Relaxed structures from a DFT study of interstitial Cl in BP (F-43m)

They can include metastable forms and reference structures, such as a clean host or a free molecule. Learned potentials proposed many of the starting structures, and made any amorphous part.

A periodic cell (B27ClP27, charge -1), relaxed in r2SCAN with forces of up to 0.12 eV/Å left:
55
Lattice="-6.8043 0 6.8043 0 6.8043 6.8043 -6.8043 6.8043 0" pbc="T T T"
B -4.524 4.527 0.02
B -4.502 2.262 2.293
B -6.788 4.548 2.293
B -2.238 4.517 2.28
B -4.533 6.811 2.28
B -8.926 6.929 2.271
P -3.367 3.39 3.425
P -5.66 5.684 3.427
P -7.888 7.969 3.597
P -6.257 9.6 3.751
B -4.51 4.54 4.542
B -9.008 4.572 4.579
B -6.781 6.759 4.634
B -2.254 6.796 4.555
B -11.28 6.851 4.581
B -4.603 8.952 4.64
B -9.096 9.075 4.636
B -6.902 11.252 4.645
P -5.658 3.392 5.629
P -7.925 5.662 5.68
P -3.382 5.669 5.699
P -10.192 7.934 5.682
P -5.647 7.854 5.795
P -8.002 10.206 5.797
B -6.837 4.574 6.715
B -11.28 9.022 6.719
B -9.039 2.285 6.812
B -13.57 6.817 6.813
B -9.062 6.793 6.832
B -4.487 6.775 6.885
B -6.806 9.048 6.884
B -9.081 11.369 6.886
P -5.714 5.654 7.837
P -10.198 10.147 7.843
P -7.886 3.449 7.895
P -12.406 7.97 7.895
P -10.197 5.658 7.954
P -7.943 7.912 7.996
P -3.345 7.954 7.959
P -5.653 10.201 7.968
P -7.9 12.51 7.959
B -5.003 4.048 8.536
B -6.227 2.824 8.698
B -6.772 6.744 9.103
B -9.11 9.081 9.104
P -7.921 5.62 10.239
P -10.234 7.932 10.239
P -5.631 7.91 10.207
P -7.945 10.221 10.206
Cl -11.43 11.255 10.208
P -9.876 12.784 10.345
B -6.796 9.058 11.318
P -7.919 7.936 12.474
P -10.202 10.208 12.469
P -12.454 12.459 12.473

A periodic cell (B27ClP27, charge +1), relaxed in r2SCAN with forces of up to 0.21 eV/Å left:
55
Lattice="-6.8043 0 6.8043 0 6.8043 6.8043 -6.8043 6.8043 0" pbc="T T T"
Cl -6.567 7.061 1.15
B -4.525 2.279 2.259
P -3.392 3.413 3.376
P -5.643 5.713 3.376
P -7.898 7.967 3.379
B -4.546 0.019 4.537
B -6.786 2.257 4.536
B -2.252 2.259 4.5
B -0.01 4.541 4.54
B -4.546 4.553 4.499
B -6.778 6.831 4.526
B -2.265 6.793 4.536
B -9.051 4.557 4.552
P -5.672 3.432 5.636
P -3.432 5.668 5.641
P -10.175 7.937 5.635
P -7.941 10.178 5.643
P -7.91 5.698 5.656
P -5.651 7.958 5.664
B -0.324 6.479 6.451
B -4.469 2.332 6.69
B -2.375 4.431 6.733
B -9.033 2.265 6.828
B -11.342 4.573 6.828
B -6.78 4.564 6.798
B -9.045 6.827 6.797
B -4.527 6.816 6.801
B -6.793 9.081 6.801
P -7.888 3.429 7.933
P -10.179 5.718 7.932
P -5.654 5.691 7.935
P -3.391 7.943 7.928
P -7.919 7.953 7.934
P -5.665 10.216 7.928
P -8.145 12.266 7.909
P -10.207 10.206 7.984
P -11.985 8.425 8.22
B -9.058 4.549 9.064
B -4.53 4.582 9.106
B -6.793 6.815 9.073
B -2.28 6.801 9.065
B -9.027 9.08 9.105
B -6.808 11.328 9.062
B -6.726 2.449 9.174
B -11.164 6.879 9.172
P -7.929 5.678 10.194
P -5.659 7.949 10.19
P -7.914 10.218 10.221
P -10.195 12.499 10.223
P -10.112 7.966 10.288
P -12.446 10.302 10.29
B -11.303 9.109 11.383
P -7.987 7.94 12.403
P -12.467 12.429 12.407
P -10.173 10.237 12.509

A periodic cell (B27ClP27, net moment 1 μB), relaxed in r2SCAN with forces of up to 0.11 eV/Å left:
55
Lattice="-6.8043 0 6.8043 0 6.8043 6.8043 -6.8043 6.8043 0" pbc="T T T"
Cl -6.499 7.118 1.092
B -4.529 2.276 2.252
P -3.398 3.407 3.379
P -5.648 5.705 3.378
P -7.907 7.961 3.38
B -4.54 0.012 4.53
B -2.265 2.248 4.507
B -6.792 2.263 4.53
B -4.557 4.54 4.507
B -0.006 4.534 4.533
B -9.049 4.558 4.544
B -6.785 6.824 4.527
B -2.271 6.796 4.531
P -5.672 3.411 5.649
P -3.428 5.656 5.639
P -10.197 7.939 5.649
P -7.95 10.182 5.639
P -7.916 5.693 5.662
P -5.652 7.956 5.66
B -0.322 6.478 6.445
B -4.482 2.322 6.725
B -2.373 4.427 6.74
B -9.029 2.263 6.823
B -11.344 4.578 6.821
B -6.784 4.551 6.802
B -9.057 6.826 6.801
B -4.527 6.81 6.796
B -6.797 9.08 6.795
P -7.886 3.414 7.948
P -10.196 5.723 7.946
P -5.653 5.685 7.933
P -3.389 7.94 7.922
P -7.923 7.956 7.932
P -5.668 10.219 7.921
P -8.119 12.29 7.871
P -10.212 10.2 7.958
P -11.909 8.511 8.373
B -2.265 6.798 9.048
B -6.809 11.343 9.047
B -9.064 4.545 9.062
B -4.52 4.578 9.096
B -6.795 6.813 9.068
B -9.03 9.089 9.095
B -11.187 6.862 9.203
B -13.553 9.23 9.206
P -7.931 5.676 10.19
P -5.661 7.948 10.188
P -7.911 10.223 10.205
P -10.189 12.501 10.206
P -10.116 7.971 10.283
P -12.441 10.297 10.284
B -11.301 9.11 11.387
P -7.987 7.934 12.392
P -12.473 12.428 12.392
P -10.172 10.239 12.507

A periodic cell (B27ClP27, net moment 1 μB), relaxed in r2SCAN with forces of up to 0.19 eV/Å left:
55
Lattice="-6.8043 0 6.8043 0 6.8043 6.8043 -6.8043 6.8043 0" pbc="T T T"
Cl -4.626 3.957 1.033
P -5.668 5.62 3.341
P -3.413 3.361 3.401
P -7.936 7.925 3.371
B -2.26 2.267 4.517
B -4.548 4.507 4.518
B -6.763 6.793 4.486
B -2.289 6.781 4.532
B -6.8 11.315 4.531
P -7.898 5.679 5.618
P -10.191 7.942 5.64
P -5.655 7.928 5.64
P -5.683 3.379 5.651
P -3.42 5.643 5.651
P -7.942 10.191 5.651
B -11.021 4.862 6.446
B -8.961 6.891 6.736
B -6.852 9.004 6.729
B -4.539 2.253 6.785
B -6.809 4.526 6.784
B -2.28 4.511 6.791
B -4.551 6.782 6.795
B -2.315 9.085 6.8
B -6.814 13.579 6.814
P -7.95 3.399 7.909
P -5.684 5.65 7.924
P -10.036 5.841 7.857
P -12.479 7.926 7.911
P -7.929 7.929 7.943
P -3.453 7.918 7.943
P -10.219 10.184 7.922
P -7.951 12.432 7.931
P -6.235 9.664 8.368
B -6.813 2.258 9.047
B -9.068 4.534 9.05
B -11.333 6.787 9.02
B -4.541 4.523 9.059
B -6.816 6.755 9.091
B -2.278 6.795 9.052
B -9.106 9.048 9.075
B -6.92 11.299 9.145
B -4.585 8.884 9.24
P -7.95 5.637 10.202
P -10.23 7.914 10.185
P -12.483 10.194 10.178
P -7.993 10.171 10.234
P -10.208 12.463 10.18
P -5.704 7.824 10.297
B -11.342 9.079 11.317
B -9.031 11.348 11.289
B -6.838 9.033 11.374
B -11.336 13.579 11.353
P -10.129 10.23 12.335
P -12.492 12.498 12.422
P -7.978 7.914 12.492

A periodic cell (B27ClP27, net moment 1 μB), relaxed in r2SCAN with forces of up to 0.21 eV/Å left:
55
Lattice="-6.8043 0 6.8043 0 6.8043 6.8043 -6.8043 6.8043 0" pbc="T T T"
B -4.532 2.332 2.232
B -0.032 2.306 2.28
B -4.558 6.833 2.282
B -2.338 0.056 2.36
B -6.809 4.529 2.361
P -3.412 3.455 3.391
P -5.701 5.712 3.404
P -7.955 7.966 3.404
B -4.476 0.077 4.468
B -2.274 2.311 4.529
B -6.786 2.387 4.469
B -4.554 4.593 4.531
B -9.094 4.574 4.577
B -6.82 6.847 4.553
B -4.557 9.112 4.555
P -5.683 3.463 5.651
P -7.956 5.712 5.68
P -3.437 5.691 5.674
P -10.206 7.989 5.652
P -5.689 7.983 5.683
P -7.977 10.23 5.672
B -6.469 0.395 6.501
B -9.049 2.311 6.808
B -4.586 2.282 6.787
B -2.481 4.383 6.803
B -11.357 4.62 6.81
B -6.813 4.585 6.811
Cl -0.882 5.974 6.832
B -4.549 6.837 6.814
B -9.088 6.854 6.81
B -6.834 9.121 6.819
P -7.945 3.455 7.943
P -10.214 5.723 7.946
P -5.684 5.708 7.945
P -7.962 7.98 7.945
P -3.386 7.959 7.923
P -5.708 10.284 7.927
P -12.462 8.009 7.961
P -10.332 10.141 7.951
P -8.446 12.029 8.496
B -9.077 4.591 9.084
B -4.58 4.558 9.096
B -6.812 6.856 9.075
B -9.108 9.09 9.096
P -7.943 5.728 10.212
P -10.23 7.959 10.223
P -5.66 8.008 10.164
P -12.514 10.242 10.223
P -7.968 10.237 10.227
P -10.238 12.505 10.226
B -6.807 4.607 11.358
B -9.062 6.863 11.361
P -7.883 8.136 12.359
P -12.338 12.585 12.354
P -10.227 10.245 12.494

A periodic cell (B64ClP64, charge -1), relaxed in r2SCAN:
129
Lattice="-9.0723 0 9.0723 0 9.0723 9.0723 -9.0723 9.0723 0" pbc="T T T"
B -4.505 2.288 2.291
B -6.799 4.532 2.289
B -9.075 6.808 2.29
B -4.536 6.8 2.274
B -11.318 9.104 2.292
B -6.807 9.072 2.274
P -3.356 3.425 3.43
P -5.662 5.671 3.417
P -7.939 7.949 3.416
P -10.183 10.256 3.431
B -4.452 0.084 4.515
B -6.789 2.262 4.544
B -9.074 4.534 4.546
B -4.52 4.537 4.55
B -11.346 6.819 4.544
B -6.801 6.807 4.545
B -9.069 9.088 4.55
B -4.536 9.071 4.539
B -11.261 11.417 4.591
P -5.655 3.401 5.677
P -7.936 5.673 5.674
P -3.382 5.659 5.687
P -5.666 7.944 5.678
P -10.206 7.955 5.676
P -7.951 10.228 5.686
P -12.414 10.268 5.688
P -10.195 12.49 5.86
P -8.544 14.143 5.975
B -6.797 4.533 6.799
B -9.073 6.809 6.799
B -4.522 6.804 6.803
B -11.329 9.079 6.825
B -6.803 9.085 6.803
B -2.259 9.058 6.81
B -13.601 11.348 6.828
B -4.551 11.349 6.81
B -13.541 6.841 6.87
B -15.835 9.138 6.869
B -9.081 11.287 6.897
B -6.907 13.475 6.894
B -11.392 13.597 6.9
B -9.208 15.773 6.892
P -7.934 3.391 7.919
P -10.219 5.677 7.921
P -5.658 5.671 7.928
P -7.94 7.952 7.929
P -12.448 7.947 7.973
P -3.398 7.937 7.954
P -14.737 10.235 7.976
P -10.209 10.191 7.973
P -5.673 10.21 7.955
P -12.494 12.474 7.974
P -7.948 12.383 8.059
P -10.3 14.731 8.062
B -9.077 4.53 9.031
B -6.796 6.811 9.041
B -11.335 2.273 9.068
B -6.802 2.266 9.068
B -11.342 6.808 9.066
B -13.606 9.072 9.094
B -9.075 9.074 9.073
B -4.525 9.081 9.075
B -11.349 11.331 9.102
B -6.791 11.302 9.144
B -13.604 13.606 9.072
B -9.094 13.583 9.136
B -4.545 13.612 9.074
B -11.378 15.889 9.149
B -6.816 15.864 9.087
B -9.068 18.134 9.076
P -7.941 5.673 10.136
P -10.243 7.965 10.14
P -14.716 12.444 10.138
P -10.197 3.413 10.196
P -12.468 5.677 10.208
P -14.748 7.934 10.212
P -5.664 7.947 10.191
P -17.007 10.214 10.209
P -12.48 10.204 10.235
P -7.935 10.191 10.233
P -3.389 10.22 10.216
P -5.655 12.476 10.232
P -12.492 14.748 10.235
P -7.945 14.737 10.233
P -10.205 17.028 10.235
P -10.225 12.458 10.256
B -6.745 4.473 11.185
B -9.143 6.866 11.184
B -9.057 2.299 11.344
B -11.309 4.549 11.343
B -4.536 6.822 11.335
B -11.34 9.062 11.345
B -6.786 9.074 11.332
B -13.618 11.342 11.347
B -9.072 11.321 11.373
B -11.36 13.607 11.374
P -8.008 7.95 12.308
P -14.736 14.678 12.313
P -10.161 5.741 12.4
P -16.936 12.527 12.399
P -12.471 7.929 12.482
P -14.753 10.212 12.482
P -10.204 10.182 12.5
P -5.651 10.22 12.474
P -12.502 12.48 12.502
P -7.935 12.47 12.492
P -10.214 14.749 12.492
P -12.465 17.034 12.473
B -7.267 6.345 13.006
B -8.49 5.114 13.179
B -11.322 6.786 13.605
B -9.046 9.014 13.611
B -11.351 11.33 13.62
B -15.892 11.358 13.604
B -13.666 13.635 13.615
P -7.912 10.179 14.738
P -10.212 12.47 14.744
P -12.501 14.771 14.74
Cl -15.985 15.793 14.702
P -10.202 7.895 14.758
P -12.482 10.203 14.756
P -14.791 12.482 14.759
P -14.416 17.336 14.963
B -9.067 11.319 15.861
B -11.358 13.613 15.862
P -10.2 10.2 17.01
P -12.482 12.483 17.01
P -14.769 14.734 17.01
P -17.019 16.985 17.008

A periodic cell (B64ClP64, charge -1), relaxed in r2SCAN with forces of up to 0.17 eV/Å left:
129
Lattice="-9.0723 0 9.0723 0 9.0723 9.0723 -9.0723 9.0723 0" pbc="T T T"
B -4.5 2.289 2.295
B -6.799 4.533 2.292
B -9.077 6.81 2.292
B -4.538 6.802 2.268
B -11.322 9.109 2.296
B -6.807 9.072 2.268
P -3.349 3.431 3.428
P -5.661 5.671 3.416
P -7.939 7.948 3.415
P -10.177 10.259 3.426
B -4.432 0.106 4.525
B -6.789 2.262 4.546
B -9.075 4.535 4.547
B -4.52 4.54 4.548
B -11.347 6.821 4.546
B -6.801 6.81 4.544
B -9.07 9.091 4.549
B -4.538 9.072 4.537
B -11.242 11.44 4.583
P -5.655 3.403 5.677
P -7.936 5.672 5.673
P -3.381 5.657 5.686
P -5.665 7.942 5.68
P -10.206 7.953 5.678
P -7.951 10.226 5.688
P -12.396 10.287 5.675
P -10.178 12.501 5.896
P -8.531 14.152 5.95
B -6.798 4.536 6.799
B -9.073 6.812 6.799
B -4.521 6.806 6.805
B -11.326 9.086 6.824
B -6.803 9.087 6.805
B -2.262 9.059 6.81
B -4.552 11.348 6.81
B -13.597 11.358 6.824
B -13.55 6.833 6.869
B -15.848 9.133 6.871
B -9.079 11.286 6.912
B -6.917 13.464 6.891
B -11.397 13.604 6.912
B -9.22 15.765 6.892
P -7.934 3.387 7.917
P -10.221 5.675 7.917
P -5.658 5.669 7.93
P -7.94 7.95 7.931
P -12.452 7.947 7.966
P -3.399 7.937 7.959
P -14.734 10.229 7.967
P -10.207 10.184 7.981
P -5.672 10.209 7.958
P -12.497 12.474 7.981
P -7.947 12.379 8.072
P -10.303 14.734 8.073
B -9.078 4.531 9.024
B -6.796 6.813 9.043
B -11.337 2.273 9.064
B -6.795 2.268 9.06
B -11.342 6.814 9.06
B -13.607 9.075 9.089
B -9.072 9.076 9.079
B -4.527 9.084 9.078
B -11.35 11.332 9.105
B -13.607 13.612 9.079
B -9.096 13.587 9.144
B -4.547 13.611 9.072
B -6.82 15.863 9.085
B -9.072 18.134 9.072
B -6.786 11.303 9.153
B -11.379 15.896 9.153
P -7.942 5.667 10.133
P -10.243 7.964 10.139
P -14.718 12.439 10.139
P -10.198 3.41 10.188
P -12.47 5.679 10.199
P -14.749 7.932 10.207
P -5.664 7.944 10.195
P -17.003 10.21 10.198
P -12.482 10.199 10.235
P -7.931 10.188 10.239
P -3.389 10.22 10.217
P -5.651 12.475 10.239
P -7.944 14.736 10.239
P -12.492 14.751 10.24
P -10.207 17.03 10.24
P -10.226 12.455 10.262
B -6.744 4.469 11.178
B -9.14 6.866 11.178
B -9.055 2.296 11.329
B -11.315 4.552 11.329
B -4.535 6.825 11.339
B -11.341 9.064 11.345
B -6.784 9.076 11.338
B -13.619 11.341 11.345
B -9.071 11.321 11.376
B -11.362 13.61 11.376
P -8.009 7.943 12.307
P -14.737 14.671 12.31
P -10.165 5.743 12.387
P -16.939 12.517 12.389
P -12.474 7.926 12.479
P -14.755 10.207 12.479
P -10.204 10.178 12.501
P -5.646 10.216 12.478
P -12.503 12.477 12.502
P -7.934 12.466 12.495
P -10.215 14.746 12.495
P -12.465 17.034 12.479
B -7.272 6.336 12.995
B -8.502 5.109 13.16
B -11.325 6.788 13.6
B -9.048 9.011 13.611
B -11.351 11.331 13.62
B -15.895 11.357 13.6
B -13.669 13.634 13.613
P -7.913 10.174 14.739
P -10.213 12.468 14.745
P -12.505 14.767 14.739
Cl -15.988 15.777 14.696
P -10.206 7.89 14.758
P -12.483 10.199 14.756
P -14.791 12.475 14.757
P -14.385 17.367 15.011
B -9.067 11.32 15.858
B -11.361 13.615 15.859
P -10.201 10.198 17.008
P -12.483 12.48 17.008
P -14.777 14.727 17.008
P -17.027 16.977 17.009

A periodic cell (B64ClP64, charge +1), relaxed in r2SCAN with forces of up to 0.17 eV/Å left:
129
Lattice="-9.0723 0 9.0723 0 9.0723 9.0723 -9.0723 9.0723 0" pbc="T T T"
B -2.239 2.243 0.024
B -4.527 4.543 0.021
B -6.826 6.828 0.021
Cl -8.838 9.372 1.127
B -4.532 2.266 2.271
B -6.807 4.539 2.269
B -2.257 4.535 2.278
B -4.539 6.815 2.275
P -3.399 3.4 3.402
P -5.676 5.675 3.399
P -7.928 7.967 3.4
P -10.185 10.224 3.414
B -6.805 2.268 4.536
B -9.069 4.536 4.543
B -4.542 4.534 4.529
B -11.333 6.811 4.55
B -6.811 6.814 4.528
B -2.279 6.795 4.527
B -13.609 9.077 4.544
B -9.059 9.088 4.546
B -11.337 11.342 4.537
B -4.495 9.069 4.593
B -9.076 13.655 4.597
P -5.673 3.4 5.667
P -7.94 5.678 5.668
P -3.413 5.661 5.662
P -10.196 7.948 5.676
P -5.68 7.939 5.672
P -12.468 10.205 5.671
P -7.927 10.217 5.689
P -10.205 12.47 5.676
B -4.538 2.262 6.798
B -11.327 4.539 6.825
B -6.813 4.535 6.797
B -2.287 4.509 6.789
B -13.603 6.816 6.824
B -9.066 6.811 6.81
B -4.568 6.786 6.787
B -0.026 6.755 6.761
B -2.322 9.044 6.756
B -11.333 9.079 6.81
B -6.8 9.076 6.815
B -9.069 11.346 6.816
B -4.515 11.345 6.838
B -6.799 13.627 6.836
P -7.944 3.413 7.941
P -10.195 5.68 7.95
P -5.686 5.662 7.941
P -12.462 7.947 7.949
P -7.935 7.943 7.946
P -3.453 7.911 7.913
P -14.73 10.2 7.941
P -10.201 10.209 7.946
P -5.667 10.209 7.949
P -12.481 12.46 7.94
P -7.935 12.477 7.95
P -10.232 14.696 7.914
B -0.338 8.73 8.7
B -6.714 2.358 9.024
B -2.409 6.665 9.004
B -4.542 4.53 9.065
B -9.058 4.551 9.083
B -11.333 6.811 9.085
B -6.803 6.807 9.08
B -13.593 9.085 9.082
B -9.069 9.076 9.081
B -4.542 9.065 9.073
B -11.337 11.342 9.079
B -6.801 11.343 9.082
B -9.08 13.603 9.072
P -10.432 16.787 10.142
P -10.162 3.412 10.225
P -12.466 5.678 10.22
P -7.929 5.683 10.223
P -10.201 7.944 10.217
P -5.671 7.938 10.214
P -14.734 7.978 10.22
P -12.462 10.215 10.221
P -7.936 10.209 10.214
P -3.405 10.194 10.208
P -14.69 12.529 10.245
P -10.206 12.474 10.213
P -5.667 12.476 10.215
P -12.527 14.69 10.216
P -7.949 14.739 10.206
P -16.531 10.684 10.555
B -2.292 9.046 11.328
B -6.803 9.074 11.347
B -9.071 11.342 11.347
B -11.339 13.608 11.348
B -13.61 15.879 11.349
B -9.1 15.856 11.319
B -9.069 6.81 11.353
B -11.335 9.075 11.352
B -13.566 11.358 11.379
B -15.86 13.652 11.381
B -15.692 9.148 11.48
B -18.066 11.53 11.493
P -10.2 5.673 12.486
P -12.474 7.944 12.484
P -7.934 7.941 12.483
P -10.203 10.21 12.483
P -5.668 10.207 12.478
P -12.449 12.491 12.504
P -7.937 12.476 12.477
P -10.207 14.74 12.488
P -14.725 14.767 12.505
P -12.479 17.008 12.491
P -14.629 10.242 12.6
P -16.973 12.593 12.606
B -9.075 9.07 13.61
B -11.328 11.34 13.629
B -13.593 13.623 13.636
B -15.876 15.888 13.629
B -15.843 11.375 13.674
P -10.22 7.924 14.721
P -7.94 10.204 14.739
P -12.474 10.207 14.755
P -14.714 12.499 14.795
P -10.196 12.478 14.757
P -17.008 14.745 14.759
P -12.461 14.752 14.767
P -14.737 17.018 14.758
B -6.819 9.077 15.879
B -9.068 11.324 15.88
P -10.293 10.184 16.914
P -17.027 16.926 16.92
P -12.45 12.477 17.042
P -14.736 14.761 17.039

A periodic cell (B64ClP64, net moment 1 μB), relaxed in r2SCAN:
129
Lattice="-9.0723 0 9.0723 0 9.0723 9.0723 -9.0723 9.0723 0" pbc="T T T"
B -2.239 2.239 0.017
B -4.529 4.54 0.017
B -6.829 6.829 0.018
Cl -8.787 9.42 1.086
B -2.259 4.528 2.272
B -4.542 6.811 2.271
P -3.399 3.394 3.401
P -5.678 5.673 3.4
P -7.925 7.961 3.397
P -10.185 10.222 3.404
B -9.071 4.537 4.541
B -4.545 4.527 4.528
B -11.334 6.81 4.545
B -6.816 6.808 4.53
B -2.281 6.79 4.524
B -13.608 9.073 4.542
B -9.062 9.083 4.54
B -11.338 11.331 4.535
B -4.496 9.067 4.591
B -9.076 13.652 4.594
P -5.676 3.395 5.671
P -7.939 5.672 5.672
P -3.416 5.655 5.662
P -10.198 7.946 5.674
P -5.68 7.936 5.669
P -12.472 10.204 5.674
P -7.928 10.214 5.682
P -10.208 12.466 5.672
B -11.329 4.538 6.822
B -6.818 4.526 6.803
B -2.289 4.502 6.789
B -0.027 6.748 6.757
B -13.605 6.814 6.822
B -9.07 6.807 6.809
B -4.573 6.783 6.787
B -2.328 9.042 6.752
B -11.337 9.074 6.809
B -6.803 9.073 6.811
B -13.618 11.327 6.804
B -9.071 11.341 6.811
B -4.518 11.343 6.832
B -6.801 13.625 6.832
P -5.685 5.655 7.941
P -7.937 7.939 7.944
P -3.451 7.905 7.913
P -10.205 10.207 7.944
P -5.669 10.205 7.945
P -12.488 12.46 7.942
P -7.938 12.474 7.945
P -10.237 14.694 7.915
P -7.941 3.395 7.95
P -10.197 5.674 7.951
P -12.469 7.946 7.952
P -14.748 10.203 7.951
B -0.347 8.721 8.704
B -6.716 2.357 9.044
B -2.404 6.669 9.017
B -9.061 4.541 9.085
B -4.539 4.534 9.069
B -11.337 6.807 9.083
B -6.805 6.803 9.077
B -13.603 9.083 9.084
B -9.072 9.072 9.079
B -4.543 9.062 9.07
B -11.341 11.339 9.077
B -6.804 11.34 9.079
B -9.081 13.601 9.07
P -10.408 16.807 10.12
P -10.163 3.398 10.23
P -12.468 5.673 10.22
P -7.93 5.679 10.22
P -10.204 7.939 10.217
P -5.671 7.933 10.211
P -14.744 7.976 10.228
P -12.465 10.212 10.221
P -7.938 10.205 10.213
P -3.403 10.191 10.204
P -14.694 12.523 10.237
P -10.21 12.472 10.212
P -5.669 12.474 10.212
P -12.525 14.691 10.213
P -7.951 14.74 10.204
P -16.436 10.772 10.691
B -9.073 6.805 11.35
B -2.281 9.045 11.316
B -11.339 9.071 11.35
B -6.804 9.07 11.345
B -9.074 11.34 11.345
B -4.534 11.334 11.34
B -11.34 13.609 11.347
B -6.81 13.61 11.339
B -13.607 15.878 11.348
B -9.1 15.866 11.313
B -13.565 11.358 11.372
B -15.859 13.653 11.373
B -15.703 9.125 11.494
B -18.088 11.519 11.503
P -10.203 5.666 12.484
P -12.477 7.94 12.483
P -7.937 7.936 12.481
P -10.206 10.206 12.481
P -5.669 10.204 12.477
P -12.45 12.487 12.498
P -7.94 12.474 12.477
P -10.206 14.743 12.48
P -14.728 14.766 12.498
P -12.473 17.01 12.482
P -14.63 10.238 12.593
P -16.976 12.589 12.598
B -9.077 9.066 13.609
B -11.332 11.339 13.627
B -6.808 11.336 13.609
B -13.596 13.621 13.63
B -15.877 15.885 13.628
B -15.844 11.372 13.667
P -10.224 7.919 14.72
P -7.942 10.2 14.741
P -12.478 10.202 14.751
P -14.719 12.495 14.789
P -10.199 12.475 14.755
P -17.013 14.741 14.755
P -12.464 14.75 14.762
P -14.74 17.017 14.757
B -6.822 9.07 15.882
B -9.074 11.322 15.88
P -10.296 10.171 16.907
P -17.038 16.921 16.916
P -12.453 12.473 17.037
P -14.74 14.76 17.037

A periodic cell (B64ClP64, charge +1), relaxed in r2SCAN with forces of up to 0.22 eV/Å left:
129
Lattice="-9.0723 0 9.0723 0 9.0723 9.0723 -9.0723 9.0723 0" pbc="T T T"
P -8.368 9.864 1.611
B -0.091 2.307 2.354
B -6.851 8.982 2.411
P -3.393 3.411 3.371
P -5.67 5.687 3.372
P -10.266 10.181 3.444
P -7.968 7.85 3.479
B -6.794 2.278 4.519
B -2.267 2.284 4.519
B -4.516 4.567 4.487
B -6.799 6.78 4.548
B -6.814 11.341 4.54
B -9.09 9.051 4.562
P -5.64 3.44 5.605
P -7.938 5.688 5.641
P -3.392 5.687 5.646
P -12.426 10.208 5.606
P -10.222 7.921 5.68
P -5.672 7.942 5.661
P -7.945 10.203 5.672
P -10.196 12.479 5.653
B -4.404 2.337 6.655
B -6.767 4.621 6.713
B -6.774 0.012 6.767
B -9.033 2.268 6.827
B -2.247 4.555 6.776
B -9.072 6.799 6.801
B -4.524 6.822 6.785
B -0.008 6.799 6.79
B -11.341 9.078 6.793
B -6.806 9.072 6.799
B -9.074 11.343 6.797
B -4.538 11.337 6.802
B -6.809 13.61 6.8
P -14.522 10.285 7.728
P -7.884 3.551 7.823
P -10.209 5.669 7.935
P -5.655 5.701 7.913
P -12.48 7.944 7.926
P -7.94 7.939 7.931
P -3.403 7.935 7.934
P -10.206 10.209 7.928
P -5.672 10.205 7.934
P -12.434 12.499 7.902
P -7.94 12.474 7.933
P -10.207 14.738 7.928
B -6.443 2.636 8.729
B -4.506 4.564 9.039
B -13.603 9.119 9.041
B -9.047 4.545 9.061
B -2.327 6.74 9.06
B -11.343 6.813 9.063
B -6.801 6.811 9.06
B -9.073 9.075 9.062
B -4.541 9.068 9.066
Cl -16.449 10.284 9.084
B -11.335 11.348 9.056
B -6.807 11.339 9.066
B -2.277 11.334 9.075
B -9.078 13.604 9.065
B -6.822 15.877 9.072
B -9.275 17.959 9.138
P -10.207 3.4 10.186
P -12.483 5.686 10.191
P -7.933 5.679 10.196
P -10.207 7.944 10.197
P -5.673 7.937 10.201
P -14.784 7.977 10.19
P -12.469 10.216 10.193
P -7.94 10.206 10.199
P -3.414 10.199 10.203
P -14.672 12.537 10.2
P -10.208 12.47 10.201
P -5.673 12.476 10.196
P -12.492 14.719 10.196
P -7.948 14.732 10.203
P -10.337 16.873 10.24
B -6.813 4.532 11.319
B -11.335 4.552 11.317
B -13.622 6.839 11.313
B -9.069 6.813 11.328
B -4.551 6.787 11.33
B -2.313 9.041 11.348
B -11.339 9.082 11.328
B -6.806 9.073 11.333
B -13.618 11.325 11.326
B -9.073 11.339 11.334
B -4.538 11.342 11.329
B -11.358 13.586 11.336
B -6.806 13.608 11.331
B -9.103 15.821 11.361
P -10.202 5.681 12.458
P -7.939 7.941 12.468
P -12.479 7.953 12.457
P -14.765 10.205 12.484
P -10.204 10.206 12.47
P -5.67 10.208 12.462
P -17.011 12.476 12.477
P -12.485 12.456 12.479
P -7.938 12.474 12.465
P -14.751 14.729 12.469
P -10.229 14.702 12.491
P -12.501 16.987 12.479
B -9.07 4.547 13.596
B -11.338 6.82 13.588
B -6.809 6.8 13.596
B -13.609 9.078 13.603
B -9.066 9.08 13.605
B -4.538 9.072 13.595
B -11.337 11.332 13.612
B -13.617 13.598 13.607
B -9.073 13.59 13.615
B -11.356 15.859 13.613
P -10.204 7.945 14.732
P -12.473 10.203 14.744
P -7.922 10.215 14.733
P -14.749 12.47 14.745
P -17.011 14.743 14.735
P -12.482 14.727 14.748
P -14.737 16.999 14.724
P -10.2 12.457 14.759
B -11.334 9.071 15.878
B -11.34 13.597 15.882
B -13.615 15.873 15.875
P -10.213 10.19 17.044
P -12.48 12.47 17.013
P -14.752 14.744 17.01
P -17.034 16.982 17.006
B -13.613 13.614 18.139
